Computed properties of Cs2CeBr6 (P-3m1)

Cs2CeBr6 was derived from Cs2CeCl6 (P-3m1) by replacing Cl by Br.

How was it computed?
Structure relaxed by HSE06 in the program VASP. Relaxed separately: r2SCAN (VASP) and the machine-learned potential PET-OMat-S.

Computing times, on virtual CPUs of a shared Intel Xeon server
Method | k-points | One run
HSE06 (VASP) | 2×2×2 | 6.6 min on 4 CPUs
r2SCAN (VASP) | 4×4×5 | 4.7 min on 4 CPUs
r2SCAN+rVV10 (VASP) | 4×4×5 | 7.8 min on 2 CPUs
DD-r2SCANH (VASP) | 2×2×3 | 4.3 min on 6 CPUs
PET-OMat-S | n/a | under 1 s on 1 CPU
One run is the wall time to compute the 9-atom cell from scratch, at fixed geometry with those k-points, plus any analysis of its bands, orbitals and charges, which differs between methods. One run of DD-r2SCANH (VASP) leaves out the run for its permittivity. Semilocal runs correct the energies, forces and stresses of HSE06 (VASP) for a coarse k-mesh, and a single run's time leaves them out.

The formation energy's elemental references include the Br2 molecule. The HSE06 k-mesh is coarse, which can put its gap about 0.1 eV off.

Where are the atoms?
The crystal is trigonal (P-3m1). Its primitive cell in fractional coordinates:
a, b, c = 7.95, 7.95, 6.572 Å; α, β, γ = 90°, 90°, 120°
Br 0.1663 0.8337 0.7647
Br 0.8337 0.1663 0.2353
Br 0.1663 0.3327 0.7647
Br 0.8337 0.6673 0.2353
Br 0.6673 0.8337 0.7647
Br 0.3327 0.1663 0.2353
Cs 0.3333 0.6667 0.2516
Cs 0.6667 0.3333 0.7484
Ce 0 0 0

Ce has 6 Br at 2.76 Å.

What does the calculation predict?
Band gap (eV): HSE06 gives 2.71, r2SCAN gives 1.37
Formation energy (eV/atom): HSE06 gives −1.996, r2SCAN gives −2.124, PET-OMat-S gives −1.916
Volume per atom (Å³): HSE06 gives 39.97, r2SCAN gives 38.37, PET-OMat-S gives 41.04
Bulk modulus (GPa): HSE06 gives 8, r2SCAN gives 13, PET-OMat-S gives 7
Shear modulus (GPa): HSE06 gives 3, r2SCAN gives 6, PET-OMat-S gives 3
Highest TO phonon at Γ (cm⁻¹): PET-OMat-S gives 187

In HSE06 the valence edge is mainly Br p; the conduction edge is mainly Ce f. The hybrid DD-r2SCANH in the program VASP disagrees on the band gap, giving 3.93 eV. PBEsol+D3(BJ) in the program GPAW disagrees on the volume per atom, giving 33.82 Å³.

What is known of its stability?
At 0 K, PBEsol in the program GPAW finds no imaginary vibration at the zone centre.